Relaxed structures from a DFT study of Ge on Ti's site in TiO2 (P42/mnm)

They can include metastable forms and reference structures, such as a clean host or a free molecule. Learned potentials proposed many of the starting structures, and made any amorphous part.

A periodic cell (GeO52Ti25), relaxed in r2SCAN:
78
Lattice="9.1927 0 -2.9531 0 4.5963 -8.8593 4.5963 9.1927 0" pbc="T T T"
O 8.312 5.478 -10.392
Ti 6.955 6.842 -10.349
O 10.094 8.3 -10.339
O 8.302 10.098 -10.337
Ti 11.516 11.518 -10.332
O 10.095 12.892 -10.337
Ti 4.591 4.615 -8.859
O 1.361 5.957 -8.861
O 6.006 5.988 -8.86
O 10.59 5.995 -8.86
O 3.183 7.776 -8.862
O 7.801 7.79 -8.864
Ti 4.585 9.165 -8.899
O 5.992 10.583 -8.859
O 10.601 10.601 -8.86
O 7.795 12.389 -8.859
O 12.399 12.394 -8.854
Ge 4.598 13.787 -8.859
Ti 9.197 4.595 -8.802
Ti 9.178 9.219 -8.847
O 0.882 3.713 -7.439
O 5.498 3.696 -7.382
O 3.699 5.497 -7.386
O 8.301 5.497 -7.393
Ti 2.286 6.88 -7.384
Ti 6.889 6.906 -7.389
O 5.494 8.288 -7.378
O 10.097 8.295 -7.382
O 3.694 10.09 -7.38
O 8.296 10.093 -7.379
O 12.889 10.089 -7.37
Ti 6.847 11.533 -7.395
Ti 11.462 11.505 -7.375
O 3.19 3.202 -5.913
O 7.808 3.194 -5.903
Ti 4.606 4.596 -5.891
Ti 9.206 4.581 -5.867
O 5.999 5.994 -5.906
O 10.6 6.001 -5.899
O 3.194 7.788 -5.912
O 7.794 7.794 -5.905
Ti 4.584 9.21 -5.945
Ti 9.196 9.189 -5.92
O 5.985 10.596 -5.908
O 10.604 10.587 -5.899
O 8.314 0.884 -4.371
Ti 2.337 2.284 -4.438
Ti 6.95 2.25 -4.417
O 0.905 3.701 -4.441
O 5.496 3.696 -4.433
O 10.099 3.699 -4.431
O 3.697 5.494 -4.431
O 8.299 5.502 -4.433
Ti 2.304 6.893 -4.429
Ti 6.906 6.884 -4.425
Ti 11.507 6.903 -4.43
O 5.493 8.291 -4.418
O 10.094 8.292 -4.426
O 8.296 10.093 -4.43
O 1.395 1.395 -2.957
O 5.998 1.4 -2.953
O 3.193 3.189 -2.952
O 7.8 3.206 -2.952
Ti 4.616 4.568 -2.962
O 3.204 7.795 -2.952
O 12.432 7.831 -2.951
Ti 4.599 9.191 -3.008
Ti 9.2 9.173 -2.952
Ti 9.208 4.62 -2.914
O 5.992 5.998 -2.948
O 10.61 6.014 -2.95
O 7.787 7.801 -2.95
O 3.698 0.898 -1.476
Ti 2.275 2.271 -1.48
O 5.491 3.691 -1.474
O 3.698 5.49 -1.472
Ti 6.84 6.941 -1.463
O 5.481 8.31 -1.419

A periodic cell (GeO52Ti25, charge +2), relaxed in r2SCAN:
78
Lattice="9.1927 0 -2.9531 0 4.5963 -8.8593 4.5963 9.1927 0" pbc="T T T"
O 8.323 5.55 -10.37
O 10.097 8.217 -10.35
Ti 6.914 6.931 -10.328
O 8.322 10.067 -10.328
Ti 11.477 11.454 -10.26
O 10.096 12.878 -10.332
Ti 4.599 4.669 -8.882
O 6.004 5.994 -8.855
O 10.632 6.012 -8.854
O 3.108 7.697 -8.873
Ti 4.564 9.209 -8.897
O 5.96 10.631 -8.9
O 12.38 12.4 -8.865
Ti 9.251 4.613 -8.801
O 7.795 7.787 -8.849
Ti 9.2 9.128 -8.791
O 10.591 10.577 -8.843
O 7.831 12.377 -8.847
O 5.499 3.729 -7.376
O 3.678 5.512 -7.395
O 8.293 5.493 -7.378
Ti 6.869 6.87 -7.356
O 5.479 8.282 -7.391
O 10.1 8.283 -7.356
O 3.679 10.058 -7.379
O 8.283 10.069 -7.4
O 12.875 10.121 -7.391
Ti 6.825 11.593 -7.441
Ti 11.433 11.567 -7.375
O 5.414 12.907 -7.439
Ti 11.476 6.858 -7.264
Ti 2.449 7.013 -7.197
O 3.179 3.221 -5.955
O 7.797 3.18 -5.894
Ti 4.566 4.586 -5.894
Ti 9.107 4.573 -5.862
O 5.98 6.009 -5.89
O 10.584 5.985 -5.876
O 7.774 7.801 -5.894
Ti 4.699 9.242 -5.948
Ti 9.154 9.257 -5.903
O 5.998 10.609 -5.939
O 10.568 10.614 -5.908
O 3.236 7.824 -5.828
Ti 2.315 2.295 -4.452
Ti 6.857 2.26 -4.397
O 10.08 3.634 -4.419
O 0.906 3.72 -4.449
O 5.485 3.72 -4.42
O 3.689 5.495 -4.415
O 8.284 5.479 -4.418
Ti 6.895 6.945 -4.428
Ti 11.434 6.88 -4.377
O 5.489 8.329 -4.395
O 10.098 8.288 -4.44
O 12.81 10.038 -4.367
O 8.294 10.1 -4.43
O 1.374 1.437 -3.036
O 3.202 3.187 -2.978
O 7.774 3.214 -2.955
Ti 4.66 4.665 -2.955
O 7.813 7.788 -2.952
Ti 4.491 9.289 -3.039
O 5.997 1.399 -2.937
Ti 9.251 4.522 -2.949
O 10.585 5.978 -2.933
O 5.951 6.08 -2.889
O 3.244 7.769 -2.902
O 12.403 7.772 -2.947
Ti 9.242 9.151 -2.948
Ge 13.537 9.161 -2.88
Ti 2.36 2.313 -1.59
O 3.747 0.911 -1.51
O 5.481 3.701 -1.469
O 3.652 5.451 -1.462
Ti 7.064 6.815 -1.458
O 5.678 8.644 -1.321
O 1.401 0.717 -0.522

A periodic cell (GeO52Ti25, charge -2), relaxed in r2SCAN:
78
Lattice="9.1927 0 -2.9531 0 4.5963 -8.8593 4.5963 9.1927 0" pbc="T T T"
O 8.304 5.478 -10.385
Ti 11.527 11.528 -10.354
Ti 6.925 6.857 -10.348
O 10.097 8.291 -10.338
O 8.286 10.089 -10.33
O 10.102 12.895 -10.333
Ti 4.587 4.613 -8.855
O 1.362 5.957 -8.852
O 6.006 5.985 -8.865
O 10.578 6 -8.854
O 3.202 7.78 -8.871
O 7.801 7.792 -8.86
Ti 4.605 9.172 -8.866
Ti 9.187 9.208 -8.867
O 5.989 10.586 -8.854
O 10.597 10.588 -8.866
O 7.801 12.395 -8.86
Ge 4.599 13.786 -8.859
Ti 9.19 4.622 -8.835
O 12.402 12.393 -8.836
O 0.882 3.707 -7.425
O 5.501 3.7 -7.379
O 3.691 5.497 -7.381
O 8.269 5.479 -7.367
Ti 2.297 6.897 -7.391
Ti 6.902 6.904 -7.386
O 5.488 8.287 -7.38
O 10.102 8.296 -7.378
O 3.696 10.098 -7.391
O 8.294 10.088 -7.383
O 12.883 10.095 -7.37
Ti 6.843 11.524 -7.381
Ti 11.466 11.48 -7.403
O 3.202 3.198 -5.914
O 7.803 3.19 -5.904
Ti 4.612 4.582 -5.893
Ti 9.211 4.572 -5.899
O 5.988 6.002 -5.897
O 10.598 5.989 -5.909
O 3.196 7.8 -5.903
O 7.805 7.785 -5.914
Ti 4.583 9.216 -5.913
Ti 9.186 9.206 -5.92
O 5.991 10.598 -5.908
O 10.592 10.59 -5.897
Ti 2.329 2.309 -4.41
Ti 6.952 2.263 -4.43
O 0.912 3.694 -4.44
O 5.498 3.701 -4.429
O 10.097 3.69 -4.421
O 3.692 5.493 -4.435
O 8.306 5.501 -4.431
Ti 2.303 6.894 -4.429
Ti 6.891 6.886 -4.427
Ti 11.497 6.889 -4.42
O 5.525 8.31 -4.444
O 10.101 8.292 -4.431
O 8.293 10.087 -4.433
O 12.911 10.081 -4.386
O 1.391 1.396 -2.975
O 5.992 1.393 -2.952
O 7.804 3.202 -2.957
O 5.992 5.996 -2.952
O 3.215 7.79 -2.959
O 12.431 7.832 -2.959
Ti 4.605 9.168 -2.975
Ti 9.204 9.176 -2.956
O 3.197 3.2 -2.946
Ti 4.605 4.58 -2.943
Ti 9.189 4.615 -2.945
O 10.591 6.01 -2.941
O 7.787 7.803 -2.947
O 3.692 0.894 -1.478
Ti 2.266 2.259 -1.457
O 5.506 3.7 -1.481
O 3.697 5.498 -1.474
Ti 6.869 6.93 -1.464
O 5.489 8.309 -1.427

A periodic cell (GeO128Ti63), relaxed in r2SCAN:
192
Lattice="-9.1927 -9.1927 0 9.1927 -9.1927 0 0 -9.1927 11.8124" pbc="T T T"
O -1.397 -15.185 0
Ti 0.002 -13.786 -0.001
O -3.195 -12.388 0
O 1.398 -12.39 0
O -5.991 -10.591 0
O -1.396 -10.59 0
O 3.197 -10.591 0
Ti -4.593 -9.192 0
Ti 0.001 -9.193 0
Ti 4.594 -9.194 0
O -7.825 -7.826 -0.001
O -3.196 -7.795 0
O 1.397 -7.796 0
O 5.992 -7.795 0
O -6.006 -6.007 0
O -1.398 -5.997 0
O 3.196 -5.998 0
Ti -4.596 -4.597 0
Ti -0.002 -4.6 0
Ti 4.597 -4.597 0
O -3.186 -3.186 0
O 1.398 -3.201 0
O -1.367 -1.368 0.001
Ge 0.001 -0.001 0
O -0.885 -17.501 1.425
O -8.307 -10.079 1.425
Ti -2.266 -16.119 1.467
Ti 2.286 -16.1 1.474
O -3.693 -14.691 1.475
O 0.9 -14.689 1.475
O -5.497 -12.888 1.476
O -0.899 -12.888 1.477
O 3.698 -12.89 1.474
Ti -6.921 -11.464 1.467
Ti -2.298 -11.492 1.476
Ti 2.299 -11.492 1.479
Ti 6.91 -11.475 1.474
O -3.695 -10.093 1.477
O 0.901 -10.093 1.477
O 5.496 -10.092 1.475
O -5.495 -8.294 1.475
O -0.899 -8.293 1.477
O 3.696 -8.294 1.478
Ti -2.298 -6.895 1.478
Ti 2.3 -6.894 1.476
O -3.697 -5.496 1.474
O 0.9 -5.498 1.478
O -0.899 -3.698 1.475
O -3.189 -16.995 2.947
O -1.39 -15.197 2.948
O 3.196 -15.19 2.946
Ti -4.592 -13.79 2.923
O -7.801 -12.382 2.948
O 5.997 -12.389 2.946
O -6.003 -10.584 2.948
Ti 0.001 -9.193 2.949
Ti 0.003 -18.389 2.977
O 1.396 -16.99 2.952
Ti 0.001 -13.79 2.952
Ti 4.597 -13.789 2.954
O -3.195 -12.389 2.954
O 1.399 -12.39 2.955
O -1.396 -10.59 2.955
O 3.198 -10.592 2.955
O 7.797 -10.591 2.953
Ti -4.597 -9.193 2.952
Ti 4.598 -9.193 2.952
O -3.197 -7.794 2.954
O 1.398 -7.795 2.955
O -1.398 -5.996 2.954
O 3.198 -5.996 2.954
Ti 0 -4.595 2.952
O 0.899 -19.285 4.418
O -0.899 -17.488 4.417
O 3.698 -17.484 4.43
Ti -2.309 -16.076 4.422
Ti 2.303 -16.083 4.427
O -3.694 -14.689 4.427
O 0.902 -14.688 4.429
O 5.496 -14.689 4.431
O -5.496 -12.888 4.427
O -0.9 -12.891 4.429
O 3.697 -12.89 4.431
O 8.291 -12.891 4.43
Ti -6.881 -11.504 4.424
Ti -2.296 -11.489 4.429
Ti 2.301 -11.493 4.434
Ti 6.888 -11.498 4.428
O -3.697 -10.094 4.429
O 0.9 -10.091 4.433
O 5.495 -10.095 4.429
O -0.898 -8.294 4.433
O 3.698 -8.292 4.429
Ti -2.299 -6.893 4.432
Ti 2.298 -6.895 4.429
O 0.901 -5.495 4.429
O -1.398 -19.784 5.903
Ti -0.002 -18.386 5.913
O -3.196 -16.989 5.902
O 1.397 -16.989 5.903
O -5.993 -15.186 5.906
O -1.396 -15.19 5.903
O 3.199 -15.188 5.906
Ti -4.595 -13.788 5.897
Ti 0 -13.789 5.906
Ti 4.596 -13.791 5.914
O -7.795 -12.389 5.903
O -3.197 -12.391 5.906
O 1.397 -12.389 5.909
O 5.994 -12.392 5.906
O -5.996 -10.59 5.904
O -1.396 -10.59 5.909
O 3.197 -10.59 5.91
Ti -4.596 -9.193 5.906
Ti 0.003 -9.192 5.899
Ti 4.597 -9.193 5.906
O -3.195 -7.796 5.908
O 1.399 -7.795 5.909
O -1.396 -5.997 5.909
Ti 0.001 -4.597 5.906
O -0.9 -22.084 7.383
Ti -2.297 -20.684 7.384
Ti 2.3 -20.686 7.38
O -3.697 -19.286 7.383
O 0.899 -19.285 7.379
O -5.494 -17.484 7.383
O -0.899 -17.487 7.379
O 3.698 -17.485 7.383
Ti -6.887 -16.081 7.384
Ti -2.3 -16.085 7.379
Ti 2.297 -16.09 7.383
Ti 6.882 -16.075 7.388
O -8.29 -14.688 7.382
O -3.696 -14.689 7.381
O 0.901 -14.688 7.383
O 5.497 -14.691 7.385
O -5.495 -12.89 7.381
O -0.901 -12.891 7.383
O 3.695 -12.889 7.385
Ti -2.302 -11.496 7.385
Ti 2.311 -11.503 7.39
O -3.697 -10.095 7.382
O 0.9 -10.091 7.395
O -0.898 -8.294 7.394
Ti -0.001 -9.192 8.835
Ti 0.001 -22.984 8.86
O -3.197 -21.583 8.858
O 1.399 -21.583 8.858
O -1.397 -19.784 8.857
O 3.198 -19.784 8.858
Ti -4.597 -18.386 8.86
Ti 0 -18.386 8.863
Ti 4.598 -18.386 8.86
O -7.796 -16.988 8.859
O -3.197 -16.987 8.857
O 1.397 -16.989 8.857
O 6.004 -16.995 8.864
O -5.996 -15.19 8.866
O -1.398 -15.189 8.857
O 3.196 -15.19 8.858
O 7.802 -15.197 8.864
Ti -4.597 -13.79 8.858
Ti 0 -13.789 8.86
Ti 4.594 -13.79 8.889
O -3.195 -12.388 8.866
O 1.391 -12.382 8.864
O -1.395 -10.589 8.86
O 3.19 -10.584 8.865
O 0.9 -23.881 10.337
O -0.899 -22.081 10.334
O 3.698 -22.083 10.338
Ti -2.299 -20.685 10.336
Ti 2.299 -20.684 10.334
O -3.695 -19.285 10.334
O 0.9 -19.286 10.335
O 5.496 -19.285 10.337
O -5.495 -17.486 10.337
O -0.9 -17.486 10.335
O 3.696 -17.486 10.335
Ti -6.909 -16.103 10.338
Ti -2.298 -16.087 10.334
Ti 2.299 -16.087 10.336
Ti 6.923 -16.116 10.345
O -3.697 -14.688 10.338
O 0.9 -14.691 10.335
O 5.498 -14.691 10.336
O -0.899 -12.89 10.337
O 3.694 -12.888 10.337
Ti -2.285 -11.48 10.338
Ti 2.268 -11.462 10.345
O 8.308 -17.5 10.387
O 0.886 -10.078 10.387

A periodic cell (GeO128Ti63, charge +2), relaxed in r2SCAN:
192
Lattice="-9.1927 -9.1927 0 9.1927 -9.1927 0 0 -9.1927 11.8124" pbc="T T T"
Ti -4.571 -13.797 0.042
Ti 0.015 -13.816 0.004
O -3.182 -12.394 0.006
O 1.405 -12.408 0.003
O -5.95 -10.587 0.029
O -1.379 -10.598 0.006
O 3.206 -10.607 0.002
Ti 4.588 -9.201 0.007
O -3.177 -7.79 0.003
O 1.399 -7.788 0.004
O 5.985 -7.79 0.02
O -1.385 -5.987 0.007
O 3.213 -5.991 0.003
O -3.204 -3.205 0.003
Ge 8.95 -9.219 0.079
O -8.373 -10.072 1.434
O -0.865 -17.425 1.459
Ti -2.296 -16.062 1.483
O 0.911 -14.76 1.462
O -3.694 -14.672 1.49
O -5.507 -12.885 1.47
O -0.879 -12.904 1.482
O 3.692 -12.919 1.475
Ti -2.284 -11.487 1.482
Ti 2.304 -11.501 1.478
Ti 6.902 -11.494 1.509
Ti -6.958 -11.423 1.462
O -3.677 -10.08 1.483
O 0.91 -10.093 1.476
O 5.505 -10.098 1.474
O -5.501 -8.276 1.467
O -0.894 -8.295 1.472
O 3.696 -8.297 1.478
Ti -2.284 -6.89 1.485
Ti 2.302 -6.888 1.472
O -3.711 -5.51 1.473
O 0.918 -5.473 1.47
O -0.9 -3.688 1.478
Ti 2.447 -15.973 1.659
O 1.441 -16.981 2.949
Ti -4.62 -13.744 2.949
O -6.017 -10.564 2.941
O 7.798 -10.571 2.947
Ti -0.002 -9.184 2.926
O 1.4 -7.787 2.942
O 3.208 -5.985 2.945
Ti 0.049 -18.369 3.015
O -3.187 -16.985 2.952
O -1.394 -15.185 2.957
O 3.235 -15.158 3.025
Ti 0.01 -13.796 2.957
Ti 4.68 -13.736 2.955
O -7.796 -12.369 2.954
O -3.192 -12.385 2.953
O 1.411 -12.406 2.958
O 6.013 -12.38 2.957
O -1.383 -10.593 2.956
O 3.206 -10.599 2.953
Ti -4.585 -9.201 2.951
Ti 4.609 -9.193 2.951
O -3.198 -7.786 2.957
O -1.393 -5.989 2.952
Ti 0.012 -4.587 2.953
O 0.911 -19.266 4.433
O -0.885 -17.476 4.429
O 3.699 -17.486 4.443
Ti -2.31 -16.072 4.432
O -3.69 -14.674 4.425
O 0.912 -14.699 4.441
O 5.503 -14.669 4.438
O -5.486 -12.869 4.435
O -0.888 -12.894 4.426
O 3.711 -12.874 4.425
O 8.297 -12.877 4.427
Ti -6.874 -11.493 4.431
Ti -2.293 -11.5 4.421
Ti 2.311 -11.494 4.432
O -3.695 -10.096 4.427
O 0.909 -10.092 4.418
O 5.508 -10.094 4.429
O -0.892 -8.293 4.428
O 3.705 -8.292 4.421
Ti -2.298 -6.891 4.434
Ti 2.314 -6.879 4.393
O 0.906 -5.491 4.424
Ti 2.274 -16.13 4.541
Ti 6.932 -11.458 4.462
O 1.399 -21.571 5.901
O -1.381 -19.784 5.92
Ti -4.589 -18.375 5.901
Ti -0.018 -18.387 5.943
O -3.184 -16.98 5.907
O 1.394 -16.987 5.95
O 5.995 -16.978 5.908
O -5.983 -15.18 5.877
O -1.382 -15.182 5.911
O 3.205 -15.185 5.922
O 7.793 -15.179 5.908
Ti -9.185 -13.786 5.904
Ti -4.574 -13.796 5.906
Ti 0.018 -13.789 5.913
Ti 4.575 -13.746 5.897
O -3.179 -12.384 5.917
O 1.401 -12.373 5.918
O 6.003 -12.382 5.908
O -5.985 -10.593 5.916
O -1.382 -10.585 5.898
O 3.192 -10.579 5.917
Ti -4.591 -9.192 5.911
Ti 0.03 -9.214 5.851
O 1.404 -7.8 5.876
Ti -6.896 -16.111 7.31
O -0.897 -22.094 7.397
Ti -2.295 -20.703 7.411
Ti 2.305 -20.692 7.387
O -3.673 -19.287 7.371
O 0.906 -19.284 7.389
O -5.475 -17.479 7.376
O -0.89 -17.485 7.39
O 3.696 -17.486 7.39
Ti -2.279 -16.073 7.386
Ti 2.318 -16.066 7.442
Ti 6.858 -16.041 7.379
O -8.278 -14.683 7.365
O -3.687 -14.684 7.386
O 0.929 -14.656 7.407
O 5.496 -14.666 7.38
O -5.488 -12.898 7.385
O -0.89 -12.876 7.385
O 3.682 -12.884 7.401
Ti -2.263 -11.461 7.363
Ti 2.285 -11.454 7.4
O -3.672 -10.086 7.392
O 0.885 -10.06 7.407
O -0.92 -8.273 7.359
Ti -4.538 -18.382 8.849
O -7.81 -16.961 8.783
O -5.982 -15.199 8.825
Ti 4.626 -13.795 8.85
O -3.192 -12.382 8.848
Ti -0.09 -9.087 8.772
Ti 0.01 -23.012 8.859
O -3.191 -21.586 8.87
O 1.408 -21.603 8.865
O -1.385 -19.789 8.865
O 3.207 -19.796 8.865
Ti 0.01 -18.393 8.873
Ti 4.593 -18.387 8.862
O -3.162 -16.983 8.856
O 1.403 -16.976 8.873
O 5.986 -16.977 8.852
O -1.382 -15.172 8.864
O 3.216 -15.183 8.88
O 7.808 -15.213 8.865
Ti -4.566 -13.764 8.852
Ti 0.014 -13.749 8.871
O 1.361 -12.283 8.93
O -1.341 -10.596 8.894
O 3.224 -10.573 8.859
Ti -6.826 -16.066 10.21
O -0.878 -22.098 10.335
O 3.692 -22.111 10.34
Ti 2.297 -20.703 10.337
O -3.673 -19.291 10.341
O 0.912 -19.288 10.339
O 5.505 -19.289 10.337
O -5.43 -17.462 10.304
O -0.887 -17.486 10.341
O 3.696 -17.489 10.342
Ti -2.269 -16.072 10.338
Ti 6.868 -16.099 10.349
O -3.705 -14.7 10.339
O 0.923 -14.661 10.339
O 5.492 -14.685 10.338
O -0.921 -12.899 10.344
O 3.716 -12.876 10.342
Ti -2.334 -11.511 10.32
O 0.902 -23.953 10.355
Ti -2.272 -20.691 10.355
O 8.228 -17.543 10.388
Ti 2.303 -16.083 10.364
Ti 2.453 -11.52 10.356
O 1.101 -9.73 10.494
O -7.776 -17.663 11.293
O -1.415 -24.37 11.806
Ti 0.012 -18.391 11.806
Ti -4.567 -18.35 11.802
O -6.076 -15.284 11.806
Ti -4.597 -13.797 11.807
Ti 0.009 -13.768 11.809
O 1.38 -12.323 11.776
O -1.391 -10.61 11.803

A periodic cell (GeO52Ti25, charge +2), relaxed in HSE06:
78
Lattice="9.1927 0 -2.9531 0 4.5963 -8.8593 4.5963 9.1927 0" pbc="T T T"
O 8.316 5.543 -10.369
O 10.096 8.226 -10.352
Ti 6.924 6.94 -10.328
O 8.331 10.065 -10.326
O 10.087 12.888 -10.331
Ti 11.485 11.447 -10.244
Ti 4.604 4.681 -8.877
O 6.004 6.003 -8.852
O 3.089 7.678 -8.871
O 7.793 7.777 -8.85
Ti 4.578 9.231 -8.908
O 5.974 10.637 -8.895
O 12.367 12.388 -8.862
Ti 9.266 4.623 -8.787
O 10.635 6.017 -8.849
Ti 9.198 9.112 -8.771
O 10.603 10.585 -8.846
O 7.822 12.37 -8.843
O 0.814 3.721 -7.428
O 5.493 3.729 -7.372
O 3.687 5.502 -7.39
O 8.297 5.489 -7.376
O 5.476 8.291 -7.391
O 10.097 8.286 -7.358
O 3.692 10.056 -7.385
O 8.304 10.052 -7.4
O 12.885 10.11 -7.383
Ti 6.804 11.625 -7.45
Ti 11.422 11.579 -7.372
Ti 6.862 6.865 -7.35
Ti 11.477 6.847 -7.248
Ti 2.458 7.021 -7.186
O 3.172 3.217 -5.953
Ti 4.719 9.245 -5.961
O 7.785 3.181 -5.896
Ti 4.559 4.577 -5.888
Ti 9.077 4.57 -5.854
O 5.991 6.016 -5.893
O 10.595 5.991 -5.877
O 7.767 7.79 -5.891
Ti 9.148 9.269 -5.904
O 6.005 10.609 -5.94
O 10.57 10.621 -5.907
O 3.233 7.818 -5.839
Ti 2.313 2.285 -4.454
O 0.896 3.729 -4.455
Ti 6.855 2.248 -4.39
O 10.068 3.641 -4.416
O 5.472 3.725 -4.422
O 3.7 5.489 -4.41
O 8.298 5.47 -4.421
Ti 11.423 6.887 -4.379
Ti 6.893 6.957 -4.433
O 5.483 8.33 -4.405
O 10.093 8.296 -4.434
O 12.792 10.036 -4.384
O 8.298 10.093 -4.433
Ti 4.487 9.288 -3.052
O 1.382 1.444 -3.046
O 3.191 3.172 -2.973
O 7.769 3.203 -2.952
Ti 9.269 4.511 -2.954
Ti 4.684 4.678 -2.958
O 7.806 7.779 -2.953
O 12.395 7.77 -2.954
O 5.992 1.413 -2.935
O 10.599 5.983 -2.94
O 5.972 6.07 -2.894
O 3.235 7.765 -2.911
Ti 9.246 9.145 -2.941
Ge 13.516 9.167 -2.884
Ti 2.369 2.316 -1.601
O 3.747 0.895 -1.504
O 5.476 3.709 -1.465
O 3.672 5.451 -1.461
Ti 7.098 6.791 -1.458
O 5.664 8.676 -1.323
O 1.369 0.707 -0.547

A periodic cell (GeO52Ti25), relaxed in HSE06:
78
Lattice="9.1927 0 -2.9531 0 4.5963 -8.8593 4.5963 9.1927 0" pbc="T T T"
O 8.314 5.478 -10.384
Ti 6.957 6.841 -10.346
O 10.087 8.305 -10.338
O 8.312 10.089 -10.337
Ti 11.516 11.517 -10.331
O 10.089 12.899 -10.336
Ti 4.588 4.616 -8.859
O 1.376 5.974 -8.86
O 6.011 5.993 -8.859
O 10.595 6 -8.86
O 3.178 7.771 -8.863
O 7.794 7.784 -8.862
Ti 4.587 9.165 -8.904
O 6.002 10.594 -8.861
O 10.606 10.608 -8.857
O 7.787 12.382 -8.86
O 12.393 12.389 -8.855
Ge 4.598 13.787 -8.859
Ti 9.197 4.595 -8.796
Ti 9.175 9.222 -8.845
O 0.882 3.717 -7.431
O 5.492 3.701 -7.38
O 3.705 5.49 -7.386
O 8.306 5.49 -7.394
Ti 2.288 6.884 -7.382
Ti 6.886 6.907 -7.388
O 5.488 8.294 -7.381
O 10.09 8.301 -7.381
O 3.704 10.084 -7.379
O 8.306 10.086 -7.38
O 12.898 10.081 -7.371
Ti 6.842 11.537 -7.396
Ti 11.458 11.505 -7.373
O 3.183 3.197 -5.912
O 7.802 3.186 -5.901
Ti 4.606 4.599 -5.889
Ti 9.202 4.582 -5.865
O 6.004 6.001 -5.905
O 10.605 6.006 -5.9
O 3.188 7.783 -5.91
O 7.788 7.788 -5.906
Ti 4.588 9.209 -5.947
Ti 9.193 9.188 -5.921
O 5.992 10.603 -5.911
O 10.61 10.591 -5.899
Ti 6.954 2.247 -4.416
Ti 2.338 2.283 -4.44
O 0.896 3.709 -4.439
O 5.486 3.704 -4.432
O 10.089 3.705 -4.432
O 3.703 5.489 -4.43
O 8.305 5.495 -4.43
Ti 2.304 6.893 -4.429
Ti 6.909 6.882 -4.425
Ti 11.506 6.9 -4.432
O 5.488 8.298 -4.418
O 10.087 8.299 -4.426
O 8.301 10.088 -4.431
O 12.911 10.072 -4.38
O 1.401 1.4 -2.956
O 6.007 1.407 -2.952
O 3.188 3.181 -2.955
O 7.792 3.195 -2.951
Ti 4.619 4.567 -2.965
O 3.199 7.789 -2.952
O 7.782 7.796 -2.952
O 12.417 7.815 -2.951
Ti 4.601 9.191 -3.015
Ti 9.203 9.172 -2.952
Ti 9.206 4.619 -2.908
O 5.999 6.005 -2.949
O 10.615 6.018 -2.949
O 3.704 0.89 -1.476
Ti 2.275 2.272 -1.482
O 5.481 3.701 -1.475
O 3.705 5.485 -1.474
Ti 6.838 6.942 -1.465
O 5.48 8.311 -1.428

A periodic cell (GeO52Ti25, charge +1, net moment 1 μB), relaxed in HSE06:
78
Lattice="9.1927 0 -2.9531 0 4.5963 -8.8593 4.5963 9.1927 0" pbc="T T T"
Ge 9.138 4.651 -11.764
O 8.3 5.496 -10.357
Ti 6.943 6.875 -10.34
O 10.101 8.283 -10.343
O 8.328 10.07 -10.335
Ti 11.521 11.498 -10.316
O 10.094 12.902 -10.341
Ti 4.588 4.625 -8.873
O 1.364 5.939 -8.884
O 6.007 6 -8.852
O 3.169 7.759 -8.865
O 7.797 7.785 -8.855
Ti 4.553 9.172 -8.917
O 6.001 10.593 -8.869
O 10.609 10.609 -8.869
O 7.787 12.381 -8.872
O 12.387 12.396 -8.854
Ti 9.206 4.573 -8.788
O 10.602 5.997 -8.845
Ti 9.232 9.161 -8.802
O 0.868 3.73 -7.424
O 5.483 3.707 -7.379
O 3.701 5.484 -7.388
O 8.305 5.493 -7.385
Ti 2.301 6.879 -7.369
Ti 6.893 6.895 -7.383
O 5.487 8.293 -7.393
O 10.1 8.305 -7.37
O 3.707 10.082 -7.387
O 8.319 10.08 -7.395
O 12.875 10.102 -7.408
Ti 11.419 11.546 -7.37
Ti 6.821 11.555 -7.411
Ti 4.631 9.179 -5.98
O 3.176 3.198 -5.912
O 7.794 3.191 -5.901
Ti 4.602 4.619 -5.89
Ti 9.162 4.616 -5.862
O 5.997 6.006 -5.9
O 10.611 6.019 -5.9
O 3.192 7.773 -5.922
O 7.78 7.795 -5.899
Ti 9.155 9.225 -5.901
O 5.994 10.602 -5.923
O 10.61 10.6 -5.896
Ti 2.332 2.306 -4.457
Ti 6.931 2.268 -4.405
O 0.888 3.704 -4.427
O 5.483 3.708 -4.431
O 10.09 3.709 -4.433
O 3.704 5.491 -4.427
O 8.311 5.495 -4.417
Ti 2.311 6.87 -4.428
Ti 6.881 6.921 -4.412
Ti 11.5 6.92 -4.432
O 5.473 8.314 -4.422
O 10.084 8.303 -4.425
O 8.295 10.09 -4.428
O 12.91 10.075 -4.38
Ti 4.506 9.281 -3.084
O 3.177 3.174 -2.958
Ti 4.617 4.561 -2.964
Ti 9.27 4.569 -2.95
O 12.446 7.829 -2.966
Ti 9.226 9.166 -2.955
O 1.389 1.378 -2.942
O 6.002 1.413 -2.949
O 7.796 3.2 -2.948
O 5.997 6.008 -2.939
O 10.629 6.021 -2.946
O 3.22 7.798 -2.936
O 7.774 7.794 -2.939
O 3.709 0.892 -1.476
Ti 2.286 2.244 -1.495
O 5.48 3.702 -1.477
O 3.695 5.479 -1.477
Ti 7.013 6.762 -1.468
O 5.489 8.297 -1.402
